Crystal record: Mo3Te2S2 (C2/m)

Mo3Te2S2 was built from Bi3Te2S2 (C2/m) by replacing Bi by Y, then replacing Y by Mo.

Structure relaxed by PBEsol in the program GPAW. Also run on that structure: r2SCAN (VASP). Relaxed separately: the machine-learned potential MACE-MPA-0.

Computing times, on virtual CPUs of a shared Intel Xeon server
Method | k-points | One run
PBEsol (GPAW) | 10×7×10 | 4.2 min on 8 CPUs
r2SCAN (VASP) | 10×7×10 | not given
MACE-MPA-0 | n/a | under 1 s on 1 CPU
One run is the wall time to compute the 7-atom cell from scratch, at fixed geometry with those k-points, plus any analysis of its bands, orbitals and charges, which differs between methods.

The formation energy's elemental references include the S8 molecule. The density of states is a broadened average over interpolated bands, and can be 20% or more from the value at the Fermi level itself.

Formation energy (eV/atom): PBEsol gives −0.435, MACE-MPA-0 gives −0.330
Volume per atom (Å³): PBEsol gives 19.16, MACE-MPA-0 gives 19.61
Bulk modulus (GPa): MACE-MPA-0 gives 85
Density of states at E_F (states/eV per atom): PBEsol gives 0.69, r2SCAN gives 0.60

It has no band gap in PBEsol, and the states at the Fermi level are mainly Mo d.

At 0 K, MACE-MPA-0 finds it unstable, with imaginary vibration in a supercell of 56 atoms (down to 25i cm⁻¹).

data_Mo3Te2S2
_symmetry_space_group_name_H-M 'C2/m'
_symmetry_Int_Tables_number 12
_cell_length_a 13.909
_cell_length_b 3.319
_cell_length_c 6.449
_cell_angle_alpha 90
_cell_angle_beta 115.69
_cell_angle_gamma 90
loop_
_atom_site_label
_atom_site_fract_x
_atom_site_fract_y
_atom_site_fract_z
S1 0.1168 0 0.8157
Te1 0.6353 0 0.3266
Mo1 0 0 0
Mo2 0.2597 0 0.1842